Relaxed structures: Ca2V3O8

Biaxial strain was applied to Ca2V3O8 in the (001) plane. Positive strain is tensile. Indices refer to the conventional cell of the ordered crystal (C2/m). The atoms and the rest of the lattice relaxed, so that the only stress is the imposed one.

Ca2V3O8 (C2/m), spin-polarized, relaxed in HSE06:
{"group": "C2/m", "cell": {"a": 11.151, "b": 6.17, "c": 4.859, "beta": 111.3}, "sites": [["Ca", "4i", 0.224, 0.5, 0.1605], ["O", "4i", 0.0995, 0, 0.3916], ["O", "4i", 0.1006, 0.5, 0.4519], ["O", "8j", 0.1032, 0.2177, 0.8847], ["V", "2a", 0, 0, 0], ["V", "4h", 0, 0.271, 0.5]]}

Ca2V3O8 (C2/m), spin-polarized, relaxed in PBEsol (doubtful):
{"group": "C2/m", "cell": {"a": 11.314, "b": 5.825, "c": 4.887, "beta": 111.35}, "sites": [["Ca", "4i", 0.2343, 0.5, 0.1734], ["O", "4i", 0.0962, 0, 0.3945], ["O", "4i", 0.1134, 0.5, 0.4511], ["O", "8j", 0.1012, 0.2282, 0.8876], ["V", "2a", 0, 0, 0], ["V", "4h", 0, 0.2888, 0.5]]}

Ca2V3O8 (C2/m), spin-polarized, relaxed in r2SCAN:
{"group": "C2/m", "cell": {"a": 11.127, "b": 6.177, "c": 4.862, "beta": 111.16}, "sites": [["Ca", "4i", 0.2246, 0.5, 0.1599], ["O", "4i", 0.0993, 0, 0.3937], ["O", "4i", 0.1036, 0.5, 0.458], ["O", "8j", 0.1036, 0.2186, 0.8873], ["V", "2a", 0, 0, 0], ["V", "4h", 0, 0.2711, 0.5]]}

Ca2V3O8 (C2/m), -1.5% biaxial strain in the (001) plane, spin-polarized, relaxed in HSE06:
{"group": "C2/m", "cell": {"a": 10.983, "b": 6.077, "c": 4.899, "beta": 110.51}, "sites": [["Ca", "4i", 0.224, 0.5, 0.1626], ["O", "4i", 0.1001, 0, 0.3883], ["O", "4i", 0.1025, 0.5, 0.4529], ["O", "8j", 0.1032, 0.2195, 0.8815], ["V", "2a", 0, 0, 0], ["V", "4h", 0, 0.2691, 0.5]]}

Ca2V3O8 (C2/m), -1.5% biaxial strain in the (001) plane, spin-polarized, relaxed in PBEsol:
{"group": "C2/m", "cell": {"a": 11.145, "b": 5.737, "c": 4.974, "beta": 110.28}, "sites": [["Ca", "4i", 0.2318, 0.5, 0.1739], ["O", "4i", 0.0967, 0, 0.4025], ["O", "4i", 0.1093, 0.5, 0.4541], ["O", "8j", 0.102, 0.226, 0.8897], ["V", "2a", 0, 0, 0], ["V", "4h", 0, 0.2727, 0.5]]}

Ca2V3O8 (C2/m), -1.5% biaxial strain in the (001) plane, spin-polarized, relaxed in r2SCAN:
{"group": "C2/m", "cell": {"a": 10.965, "b": 5.927, "c": 4.968, "beta": 109.75}, "sites": [["Ca", "4i", 0.2265, 0.5, 0.1701], ["O", "4i", 0.0986, 0, 0.4042], ["O", "4i", 0.1098, 0.5, 0.4701], ["O", "8j", 0.1022, 0.2208, 0.8888], ["V", "2a", 0, 0, 0], ["V", "4h", 0, 0.2669, 0.5]]}

Ca2V3O8 (C2/m), -0.75% biaxial strain in the (001) plane, spin-polarized, relaxed in HSE06:
{"group": "C2/m", "cell": {"a": 11.067, "b": 6.123, "c": 4.878, "beta": 110.88}, "sites": [["Ca", "4i", 0.224, 0.5, 0.1616], ["O", "4i", 0.0998, 0, 0.3899], ["O", "4i", 0.1014, 0.5, 0.4521], ["O", "8j", 0.1033, 0.2186, 0.883], ["V", "2a", 0, 0, 0], ["V", "4h", 0, 0.27, 0.5]]}

Ca2V3O8 (C2/m), -0.75% biaxial strain in the (001) plane, spin-polarized, relaxed in PBEsol:
{"group": "C2/m", "cell": {"a": 11.23, "b": 5.78, "c": 4.948, "beta": 110.59}, "sites": [["Ca", "4i", 0.2317, 0.5, 0.1727], ["O", "4i", 0.0961, 0, 0.4038], ["O", "4i", 0.1082, 0.5, 0.4535], ["O", "8j", 0.1021, 0.2249, 0.8916], ["V", "2a", 0, 0, 0], ["V", "4h", 0, 0.2734, 0.5]]}

Ca2V3O8 (C2/m), -0.75% biaxial strain in the (001) plane, spin-polarized, relaxed in r2SCAN:
{"group": "C2/m", "cell": {"a": 11.048, "b": 5.972, "c": 4.931, "beta": 110.31}, "sites": [["Ca", "4i", 0.2261, 0.5, 0.1672], ["O", "4i", 0.0987, 0, 0.3904], ["O", "4i", 0.1074, 0.5, 0.4634], ["O", "8j", 0.1033, 0.2224, 0.8843], ["V", "2a", 0, 0, 0], ["V", "4h", 0, 0.2693, 0.5]]}

Ca2V3O8 (C2/m), +0.75% biaxial strain in the (001) plane, spin-polarized, relaxed in HSE06:
{"group": "C2/m", "cell": {"a": 11.234, "b": 6.216, "c": 4.838, "beta": 111.68}, "sites": [["Ca", "4i", 0.2239, 0.5, 0.1593], ["O", "4i", 0.0992, 0, 0.3934], ["O", "4i", 0.0998, 0.5, 0.4518], ["O", "8j", 0.1032, 0.217, 0.8863], ["V", "2a", 0, 0, 0], ["V", "4h", 0, 0.2721, 0.5]]}

Ca2V3O8 (C2/m), +0.75% biaxial strain in the (001) plane, spin-polarized, relaxed in PBEsol:
{"group": "C2/m", "cell": {"a": 11.4, "b": 5.868, "c": 4.901, "beta": 111.27}, "sites": [["Ca", "4i", 0.2313, 0.5, 0.1698], ["O", "4i", 0.0949, 0, 0.4065], ["O", "4i", 0.1064, 0.5, 0.4535], ["O", "8j", 0.1023, 0.2228, 0.8955], ["V", "2a", 0, 0, 0], ["V", "4h", 0, 0.2749, 0.5]]}

Ca2V3O8 (C2/m), +0.75% biaxial strain in the (001) plane, spin-polarized, relaxed in r2SCAN:
{"group": "C2/m", "cell": {"a": 11.215, "b": 6.063, "c": 4.891, "beta": 111.08}, "sites": [["Ca", "4i", 0.2257, 0.5, 0.1649], ["O", "4i", 0.0983, 0, 0.3931], ["O", "4i", 0.1047, 0.5, 0.4604], ["O", "8j", 0.1034, 0.2201, 0.8871], ["V", "2a", 0, 0, 0], ["V", "4h", 0, 0.2702, 0.5]]}

Ca2V3O8 (C2/m), +1.5% biaxial strain in the (001) plane, spin-polarized, relaxed in HSE06:
{"group": "C2/m", "cell": {"a": 11.318, "b": 6.262, "c": 4.821, "beta": 112.1}, "sites": [["Ca", "4i", 0.2237, 0.5, 0.1579], ["O", "4i", 0.099, 0, 0.3949], ["O", "4i", 0.099, 0.5, 0.452], ["O", "8j", 0.1031, 0.2163, 0.8879], ["V", "2a", 0, 0, 0], ["V", "4h", 0, 0.273, 0.5]]}

Ca2V3O8 (C2/m), +1.5% biaxial strain in the (001) plane, spin-polarized, relaxed in PBEsol:
{"group": "C2/m", "cell": {"a": 11.484, "b": 5.911, "c": 4.878, "beta": 111.65}, "sites": [["Ca", "4i", 0.2311, 0.5, 0.1681], ["O", "4i", 0.0944, 0, 0.4079], ["O", "4i", 0.1057, 0.5, 0.4542], ["O", "8j", 0.1024, 0.2219, 0.8974], ["V", "2a", 0, 0, 0], ["V", "4h", 0, 0.2756, 0.5]]}

Ca2V3O8 (C2/m), +1.5% biaxial strain in the (001) plane, spin-polarized, relaxed in r2SCAN:
{"group": "C2/m", "cell": {"a": 11.298, "b": 6.108, "c": 4.873, "beta": 111.5}, "sites": [["Ca", "4i", 0.2254, 0.5, 0.1635], ["O", "4i", 0.098, 0, 0.3947], ["O", "4i", 0.1036, 0.5, 0.4598], ["O", "8j", 0.1034, 0.2191, 0.8887], ["V", "2a", 0, 0, 0], ["V", "4h", 0, 0.2708, 0.5]]}

Ca2V3O8 (C2/m), +1.5% biaxial strain in the (001) plane, other dimensions held, spin-polarized, relaxed in HSE06:
{"group": "C2/m", "cell": {"a": 11.318, "b": 6.262, "c": 4.868, "beta": 111.56}, "sites": [["Ca", "4i", 0.224, 0.5, 0.16], ["O", "4i", 0.0982, 0.5, 0.4486], ["O", "4i", 0.0988, 0, 0.3904], ["O", "8j", 0.1027, 0.2168, 0.8834], ["V", "2a", 0, 0, 0], ["V", "4h", 0, 0.2727, 0.5]]}

Ca2V3O8 (C2/m), +1.5% biaxial strain in the (001) plane, other dimensions held, spin-polarized, relaxed in PBEsol:
{"group": "C2/m", "cell": {"a": 11.485, "b": 5.911, "c": 4.897, "beta": 111.64}, "sites": [["Ca", "4i", 0.231, 0.5, 0.1686], ["O", "4i", 0.0944, 0, 0.4074], ["O", "4i", 0.1056, 0.5, 0.454], ["O", "8j", 0.1023, 0.2219, 0.8966], ["V", "2a", 0, 0, 0], ["V", "4h", 0, 0.2754, 0.5]]}

Ca2V3O8 (C2/m), +1.5% biaxial strain in the (001) plane, other dimensions held, spin-polarized, relaxed in r2SCAN:
{"group": "C2/m", "cell": {"a": 11.299, "b": 6.108, "c": 4.931, "beta": 110.77}, "sites": [["Ca", "4i", 0.2254, 0.5, 0.1653], ["O", "4i", 0.0978, 0, 0.3894], ["O", "4i", 0.1021, 0.5, 0.4546], ["O", "8j", 0.1029, 0.2198, 0.8832], ["V", "2a", 0, 0, 0], ["V", "4h", 0, 0.27, 0.5]]}
